Relaxed structures: ScN

Biaxial strain was applied to ScN in the (110) plane. Positive strain is tensile. The atoms and the rest of the lattice relaxed, so that the only stress is the imposed one.

ScN (Fm-3m), -3% biaxial strain in the (110) plane, relaxed in r2SCAN (our DFT code):
{"group": "Immm", "cell": {"a": 3.085, "b": 3.227, "c": 4.363}, "sites": [["N", "2c", 0, 0, 0.5], ["Sc", "2a", 0, 0, 0]]}

ScN (Fm-3m), -3% biaxial strain in the (110) plane, relaxed in PBEsol (our DFT code):
{"group": "Immm", "cell": {"a": 3.063, "b": 3.207, "c": 4.332}, "sites": [["N", "2c", 0, 0, 0.5], ["Sc", "2a", 0, 0, 0]]}

ScN (Fm-3m), -3% biaxial strain in the (110) plane, relaxed in OFR2 (VASP):
{"group": "Immm", "cell": {"a": 3.077, "b": 3.221, "c": 4.351}, "sites": [["N", "2c", 0, 0, 0.5], ["Sc", "2a", 0, 0, 0]]}

ScN (Fm-3m), -3% biaxial strain in the (110) plane, relaxed in LAK (VASP):
{"group": "Immm", "cell": {"a": 3.114, "b": 3.258, "c": 4.404}, "sites": [["N", "2c", 0, 0, 0.5], ["Sc", "2a", 0, 0, 0]]}

ScN (Fm-3m), -3% biaxial strain in the (110) plane, relaxed in HSE06 (our DFT code):
{"group": "Immm", "cell": {"a": 3.079, "b": 3.22, "c": 4.354}, "sites": [["N", "2c", 0, 0, 0.5], ["Sc", "2a", 0, 0, 0]]}

ScN (Fm-3m), -3% biaxial strain in the (110) plane, relaxed in optB88-vdW (CP2K):
{"group": "Immm", "cell": {"a": 3.089, "b": 3.232, "c": 4.368}, "sites": [["N", "2c", 0, 0, 0.5], ["Sc", "2a", 0, 0, 0]]}

ScN (Fm-3m), -1.5% biaxial strain in the (110) plane, relaxed in r2SCAN (our DFT code):
{"group": "Immm", "cell": {"a": 3.133, "b": 3.203, "c": 4.431}, "sites": [["N", "2c", 0, 0, 0.5], ["Sc", "2a", 0, 0, 0]]}

ScN (Fm-3m), -1.5% biaxial strain in the (110) plane, relaxed in PBEsol (our DFT code):
{"group": "Immm", "cell": {"a": 3.111, "b": 3.181, "c": 4.399}, "sites": [["N", "2c", 0, 0, 0.5], ["Sc", "2a", 0, 0, 0]]}

ScN (Fm-3m), -1.5% biaxial strain in the (110) plane, relaxed in OFR2 (VASP):
{"group": "Immm", "cell": {"a": 3.125, "b": 3.195, "c": 4.419}, "sites": [["N", "2c", 0, 0, 0.5], ["Sc", "2a", 0, 0, 0]]}

ScN (Fm-3m), -1.5% biaxial strain in the (110) plane, relaxed in LAK (VASP):
{"group": "Immm", "cell": {"a": 3.162, "b": 3.233, "c": 4.472}, "sites": [["N", "2c", 0, 0, 0.5], ["Sc", "2a", 0, 0, 0]]}

ScN (Fm-3m), -1.5% biaxial strain in the (110) plane, relaxed in HSE06 (our DFT code):
{"group": "Immm", "cell": {"a": 3.126, "b": 3.196, "c": 4.421}, "sites": [["N", "2c", 0, 0, 0.5], ["Sc", "2a", 0, 0, 0]]}

ScN (Fm-3m), -1.5% biaxial strain in the (110) plane, relaxed in optB88-vdW (CP2K):
{"group": "Immm", "cell": {"a": 3.137, "b": 3.207, "c": 4.436}, "sites": [["N", "2c", 0, 0, 0.5], ["Sc", "2a", 0, 0, 0]]}

ScN (Fm-3m), +1.5% biaxial strain in the (110) plane, relaxed in r2SCAN (our DFT code):
{"group": "Immm", "cell": {"a": 3.161, "b": 3.228, "c": 4.566}, "sites": [["N", "2c", 0, 0, 0.5], ["Sc", "2a", 0, 0, 0]]}

ScN (Fm-3m), +1.5% biaxial strain in the (110) plane, relaxed in LAK (VASP):
{"group": "Immm", "cell": {"a": 3.19, "b": 3.258, "c": 4.608}, "sites": [["N", "2c", 0, 0, 0.5], ["Sc", "2a", 0, 0, 0]]}

ScN (Fm-3m), +1.5% biaxial strain in the (110) plane, relaxed in optB88-vdW (CP2K):
{"group": "Immm", "cell": {"a": 3.164, "b": 3.232, "c": 4.571}, "sites": [["N", "2c", 0, 0, 0.5], ["Sc", "2a", 0, 0, 0]]}

ScN (Fm-3m), +3% biaxial strain in the (110) plane, relaxed in r2SCAN (our DFT code):
{"group": "Immm", "cell": {"a": 3.143, "b": 3.276, "c": 4.633}, "sites": [["N", "2c", 0, 0, 0.5], ["Sc", "2a", 0, 0, 0]]}

ScN (Fm-3m), +3% biaxial strain in the (110) plane, relaxed in PBEsol (our DFT code):
{"group": "Immm", "cell": {"a": 3.119, "b": 3.253, "c": 4.6}, "sites": [["N", "2c", 0, 0, 0.5], ["Sc", "2a", 0, 0, 0]]}

ScN (Fm-3m), +3% biaxial strain in the (110) plane, relaxed in OFR2 (VASP):
{"group": "Immm", "cell": {"a": 3.133, "b": 3.267, "c": 4.621}, "sites": [["N", "2c", 0, 0, 0.5], ["Sc", "2a", 0, 0, 0]]}

ScN (Fm-3m), +3% biaxial strain in the (110) plane, relaxed in LAK (VASP):
{"group": "Immm", "cell": {"a": 3.172, "b": 3.306, "c": 4.676}, "sites": [["N", "2c", 0, 0, 0.5], ["Sc", "2a", 0, 0, 0]]}

ScN (Fm-3m), +3% biaxial strain in the (110) plane, relaxed in HSE06 (our DFT code):
{"group": "Immm", "cell": {"a": 3.138, "b": 3.269, "c": 4.623}, "sites": [["N", "2c", 0, 0, 0.5], ["Sc", "2a", 0, 0, 0]]}

ScN (Fm-3m), +3% biaxial strain in the (110) plane, relaxed in optB88-vdW (CP2K):
{"group": "Immm", "cell": {"a": 3.146, "b": 3.28, "c": 4.639}, "sites": [["N", "2c", 0, 0, 0.5], ["Sc", "2a", 0, 0, 0]]}

ScN (Fm-3m), +3% biaxial strain in the (110) plane, other dimensions held, relaxed in r2SCAN (our DFT code):
{"group": "Immm", "cell": {"a": 3.181, "b": 3.276, "c": 4.633}, "sites": [["N", "2c", 0, 0, 0.5], ["Sc", "2a", 0, 0, 0]]}

ScN (Fm-3m), +3% biaxial strain in the (110) plane, other dimensions held, relaxed in PBEsol (our DFT code):
{"group": "Immm", "cell": {"a": 3.158, "b": 3.253, "c": 4.6}, "sites": [["N", "2c", 0, 0, 0.5], ["Sc", "2a", 0, 0, 0]]}

ScN (Fm-3m), +3% biaxial strain in the (110) plane, other dimensions held, relaxed in OFR2 (VASP):
{"group": "Immm", "cell": {"a": 3.172, "b": 3.267, "c": 4.621}, "sites": [["N", "2c", 0, 0, 0.5], ["Sc", "2a", 0, 0, 0]]}

ScN (Fm-3m), +3% biaxial strain in the (110) plane, other dimensions held, relaxed in LAK (VASP):
{"group": "Immm", "cell": {"a": 3.21, "b": 3.306, "c": 4.676}, "sites": [["N", "2c", 0, 0, 0.5], ["Sc", "2a", 0, 0, 0]]}

ScN (Fm-3m), +3% biaxial strain in the (110) plane, other dimensions held, relaxed in HSE06 (our DFT code):
{"group": "Immm", "cell": {"a": 3.174, "b": 3.269, "c": 4.623}, "sites": [["N", "2c", 0, 0, 0.5], ["Sc", "2a", 0, 0, 0]]}

ScN (Fm-3m), +3% biaxial strain in the (110) plane, other dimensions held, relaxed in optB88-vdW (CP2K):
{"group": "Immm", "cell": {"a": 3.184, "b": 3.28, "c": 4.639}, "sites": [["N", "2c", 0, 0, 0.5], ["Sc", "2a", 0, 0, 0]]}
